Relaxed structures: Mg3Ga2O6

One point defect at a time was put into Mg3Ga2O6: O vacancy (site 3 of 6); Mg vacancy (site 1 of 3); Ga vacancy (5-fold site). The perfect cell has 33 atoms. Its lattice was held, and the atoms relaxed.

Mg3Ga2O6 (R3m), relaxed in r2SCAN+D4:
{"group": "R3m", "cell": {"a": 3.207, "c": 40.553}, "sites": [["Ga", "3a", 0, 0, 0.8637], ["Ga", "3a", 0, 0, 0.9985], ["Mg", "3a", 0, 0, 0.1342], ["Mg", "3a", 0, 0, 0.26], ["Mg", "3a", 0, 0, 0.7369], ["O", "3a", 0, 0, 0.0859], ["O", "3a", 0, 0, 0.1968], ["O", "3a", 0, 0, 0.3083], ["O", "3a", 0, 0, 0.6884], ["O", "3a", 0, 0, 0.8152], ["O", "3a", 0, 0, 0.912]]}

A neutral O vacancy (site 3 of 6) in Mg3Ga2O6 (R3m), 33-atom cell, relaxed in r2SCAN:
32
Lattice="0 -5.5681 0 -4.8221 -2.7841 0 0 1.856 -13.5551" pbc="T T T"
O -3.248 -5.576 -12.672
O -4.789 -2.792 -12.672
O -1.607 -2.769 -12.673
Mg -3.238 -5.558 -10.695
Mg -4.799 -2.773 -10.695
Mg -1.607 -2.802 -10.696
O -1.607 -0.924 -10.14
O -3.212 -3.712 -10.008
O -0.003 -3.712 -10.008
Mg -1.607 -0.927 -8.214
Mg -3.214 -3.712 -8.006
Mg 0 -3.712 -8.006
O -3.156 -5.602 -7.506
O -1.607 -2.715 -7.506
O -0.058 -0.034 -7.506
O -3.215 -3.712 -5.552
O 0 -3.712 -5.552
Ga -3.071 -5.651 -5.542
Ga -1.607 -2.619 -5.543
Ga -0.144 -0.083 -5.542
O -3.159 -5.6 -3.584
O -1.607 -2.72 -3.587
O -0.055 -0.032 -3.584
Mg -3.214 -3.712 -3.064
Mg -0.001 -3.712 -3.064
Mg -1.607 -0.929 -2.874
O -3.21 -3.71 -1.061
O -0.004 -3.71 -1.061
O -1.607 -0.935 -0.953
Ga -3.231 -5.561 -0.069
Ga -4.806 -2.776 -0.069
Ga -1.607 -2.805 -0.062

A neutral O vacancy (site 3 of 6) in Mg3Ga2O6 (R3m), 33-atom cell, relaxed in PBEsol:
32
Lattice="0 -5.59 0 -4.8411 -2.795 0 0 1.8633 -13.5648" pbc="T T T"
O -3.262 -5.598 -12.685
O -4.807 -2.803 -12.685
O -1.614 -2.78 -12.686
Mg -3.251 -5.579 -10.702
Mg -4.817 -2.784 -10.702
Mg -1.614 -2.814 -10.703
O -1.614 -0.927 -10.15
O -3.225 -3.727 -10.012
O -0.003 -3.727 -10.012
Mg -1.614 -0.93 -8.219
Mg -3.227 -3.727 -8.006
Mg 0 -3.727 -8.006
O -3.168 -5.624 -7.511
O -1.614 -2.725 -7.511
O -0.059 -0.034 -7.511
O -4.84 -6.522 -5.556
O -3.228 -3.727 -5.556
Ga -3.082 -5.673 -5.546
Ga -1.614 -2.629 -5.547
Ga -0.145 -0.083 -5.546
O -3.17 -5.623 -3.587
O -1.614 -2.728 -3.591
O -0.058 -0.033 -3.587
Mg -3.227 -3.726 -3.072
Mg -0.001 -3.726 -3.072
Mg -1.614 -0.933 -2.874
O -3.223 -3.725 -1.063
O -0.004 -3.725 -1.063
O -1.614 -0.939 -0.948
Ga -3.244 -5.582 -0.07
Ga -4.824 -2.787 -0.07
Ga -1.614 -2.817 -0.063

A neutral O vacancy (site 3 of 6) in Mg3Ga2O6 (R3m), 33-atom cell, relaxed in r2SCAN+D4:
32
Lattice="0 -5.554 0 -4.8099 -2.777 0 0 1.8513 -13.5176" pbc="T T T"
O -3.24 -5.562 -12.635
O -4.776 -2.785 -12.635
O -1.603 -2.762 -12.637
Mg -3.23 -5.543 -10.665
Mg -4.787 -2.766 -10.665
Mg -1.603 -2.796 -10.666
O -1.603 -0.922 -10.115
O -3.204 -3.703 -9.979
O -0.003 -3.703 -9.979
Mg -1.603 -0.924 -8.195
Mg -3.206 -3.703 -7.984
Mg 0 -3.703 -7.984
O -3.148 -5.588 -7.487
O -1.603 -2.707 -7.487
O -0.059 -0.034 -7.487
Ga -3.06 -5.639 -5.527
O -3.207 -3.703 -5.537
O 0 -3.703 -5.537
Ga -1.603 -2.608 -5.528
Ga -0.147 -0.084 -5.527
O -3.151 -5.586 -3.572
O -1.603 -2.712 -3.576
O -0.056 -0.032 -3.572
Mg -3.206 -3.702 -3.056
Mg -0.001 -3.702 -3.056
Mg -1.603 -0.927 -2.864
O -3.202 -3.701 -1.06
O -0.004 -3.701 -1.06
O -1.603 -0.933 -0.95
Ga -3.223 -5.546 -0.069
Ga -4.794 -2.769 -0.069
Ga -1.603 -2.798 -0.061

A neutral Mg vacancy (site 1 of 3) in Mg3Ga2O6 (R3m), 33-atom cell, spin-polarized, relaxed in r2SCAN:
32
Lattice="0 -5.5681 0 -4.8221 -2.7841 0 0 1.856 -13.5551" pbc="T T T"
O -3.191 -5.553 -12.648
O -1.607 -2.813 -12.649
O -0.023 0.015 -12.648
Mg -3.211 -5.564 -10.645
Mg -1.607 -2.794 -10.645
Mg -0.003 0.004 -10.645
O -4.818 -6.494 -10.066
O -3.219 -3.71 -10.066
O -1.607 -0.933 -10.08
Mg -4.821 -6.496 -8.067
Mg -3.216 -3.712 -8.067
Mg -1.607 -0.93 -8.091
O -3.206 -5.572 -7.566
O -1.607 -2.776 -7.566
O -0.009 -0.004 -7.566
O -4.822 -6.496 -5.682
O -3.215 -3.712 -5.682
O -1.607 -0.929 -5.608
Ga -3.204 -5.574 -5.55
Ga -1.607 -2.772 -5.55
Ga -0.011 -0.006 -5.55
O -3.35 -5.489 -3.645
O -1.607 -2.941 -3.646
O -4.687 -2.705 -3.645
Mg -3.215 -3.712 -2.932
Mg 0 -3.712 -2.932
O -3.214 -3.711 -0.958
O -0.001 -3.711 -0.958
O -1.607 -0.928 -0.916
Ga -3.266 -5.538 -0.022
Ga -4.771 -2.754 -0.022
Ga -1.607 -2.843 -0.021

A neutral Mg vacancy (site 1 of 3) in Mg3Ga2O6 (R3m), 33-atom cell, spin-polarized, relaxed in PBEsol:
32
Lattice="0 -5.59 0 -4.8411 -2.795 0 0 1.8633 -13.5648" pbc="T T T"
O -3.224 -5.587 -12.65
O -1.614 -2.801 -12.65
O -0.003 0.003 -12.65
Mg -3.228 -5.587 -10.656
Mg -1.614 -2.802 -10.656
Mg 0 0.003 -10.656
O -4.839 -6.521 -10.063
O -3.229 -3.726 -10.063
O -1.614 -0.934 -10.08
Mg -4.84 -6.522 -8.072
Mg -3.228 -3.727 -8.072
Mg -1.614 -0.933 -8.098
O -3.217 -5.596 -7.567
O -1.614 -2.785 -7.567
O -0.01 -0.006 -7.567
O -3.228 -3.727 -5.709
O 0 -3.727 -5.709
Ga -3.217 -5.596 -5.557
Ga -1.614 -2.784 -5.558
O -1.614 -0.932 -5.607
Ga -0.01 -0.006 -5.557
O -3.381 -5.501 -3.666
O -1.614 -2.972 -3.666
O -4.688 -2.706 -3.666
Mg -3.227 -3.726 -2.922
Mg 0 -3.726 -2.922
O -3.227 -3.726 -0.958
O -0.001 -3.726 -0.958
O -1.614 -0.932 -0.884
Ga -3.255 -5.574 -0.025
Ga -4.813 -2.779 -0.025
Ga -1.614 -2.827 -0.024

A neutral Mg vacancy (site 1 of 3) in Mg3Ga2O6 (R3m), 33-atom cell, spin-polarized, relaxed in r2SCAN+D4:
32
Lattice="0 -5.554 0 -4.8099 -2.777 0 0 1.8513 -13.5176" pbc="T T T"
O -3.18 -5.538 -12.615
O -1.603 -2.809 -12.615
O -0.027 0.016 -12.615
Mg -3.202 -5.55 -10.617
Mg -1.603 -2.786 -10.617
Mg -0.004 0.004 -10.617
O -4.805 -6.477 -10.041
O -3.211 -3.7 -10.041
O -1.603 -0.931 -10.05
Mg -1.603 -0.927 -8.064
Mg -4.809 -6.479 -8.049
Mg -3.208 -3.702 -8.049
O -3.2 -5.557 -7.544
O -1.603 -2.772 -7.544
O -0.006 -0.002 -7.544
O -4.809 -6.48 -5.657
O -3.207 -3.703 -5.657
O -1.603 -0.926 -5.601
Ga -3.195 -5.561 -5.53
Ga -1.603 -2.764 -5.53
Ga -0.012 -0.007 -5.53
O -3.331 -5.482 -3.628
O -1.603 -2.921 -3.628
O -4.685 -2.705 -3.628
Mg -3.207 -3.702 -2.925
Mg 0 -3.702 -2.925
O -3.206 -3.702 -0.957
O 0 -3.702 -0.957
O -1.603 -0.925 -0.927
Ga -3.257 -5.525 -0.026
Ga -1.603 -2.835 -0.025
Ga -4.759 -2.748 -0.026

A neutral Ga vacancy (5-fold site) in Mg3Ga2O6 (R3m), 33-atom cell, spin-polarized, relaxed in r2SCAN:
32
Lattice="0 -5.5681 0 -4.8221 -2.7841 0 0 1.856 -13.5551" pbc="T T T"
O -3.212 -5.567 -12.645
O -1.61 -2.783 -12.645
O 0 -0.001 -12.638
Mg -3.214 -5.568 -10.655
Mg -1.608 -2.784 -10.655
Mg 0 0 -10.641
O -3.209 -3.715 -10.035
O 0 -3.705 -10.039
O -1.613 -0.931 -10.035
Mg -3.184 -3.731 -8.017
Mg 0 -3.676 -8.024
Mg -1.638 -0.947 -8.017
O 0 0 -7.925
O -3.216 -5.569 -7.609
O -1.606 -2.785 -7.609
O -3.2 -3.721 -5.696
O 0 -3.696 -5.697
O -1.622 -0.937 -5.696
Ga -3.214 -5.568 -5.527
Ga -1.608 -2.784 -5.527
O -3.215 -5.569 -3.565
O -1.607 -2.785 -3.565
O 0 0.001 -3.273
Mg -3.169 -3.739 -2.984
Mg 0 -3.658 -2.979
Mg -1.653 -0.955 -2.984
O -3.213 -3.715 -0.998
O 0 -3.705 -0.996
O -1.61 -0.931 -0.998
Ga -3.216 -5.567 -0.028
Ga -1.606 -2.783 -0.028
Ga 0 -0.001 -0.046

A neutral Ga vacancy (5-fold site) in Mg3Ga2O6 (R3m), 33-atom cell, spin-polarized, relaxed in PBEsol:
32
Lattice="0 -5.59 0 -4.8411 -2.795 0 0 1.8633 -13.5648" pbc="T T T"
O -3.225 -5.588 -12.659
O -1.616 -2.793 -12.659
O 0 0 -12.628
Mg -3.227 -5.589 -10.668
Mg -1.614 -2.794 -10.668
Mg 0 0 -10.603
O -3.208 -3.737 -10.051
O 0 -3.703 -10.053
O -1.633 -0.942 -10.051
Mg -3.208 -3.739 -8.014
Mg 0 -3.706 -8.018
Mg -1.633 -0.944 -8.014
O 0 -0.001 -8.015
O -3.228 -5.591 -7.61
O -1.613 -2.796 -7.61
O -3.212 -3.738 -5.71
O 0 -3.711 -5.708
O -1.63 -0.943 -5.71
Ga -3.227 -5.592 -5.525
Ga -1.614 -2.797 -5.525
O -3.227 -5.591 -3.568
O -1.614 -2.796 -3.568
O 0 0.001 -3.27
Mg -3.199 -3.745 -2.988
Mg 0 -3.692 -2.985
Mg -1.642 -0.95 -2.988
O -3.226 -3.733 -0.986
O 0 -3.707 -0.984
O -1.615 -0.938 -0.986
Ga 0 -0.004 -0.051
Ga -3.233 -5.585 -0.023
Ga -1.608 -2.79 -0.023
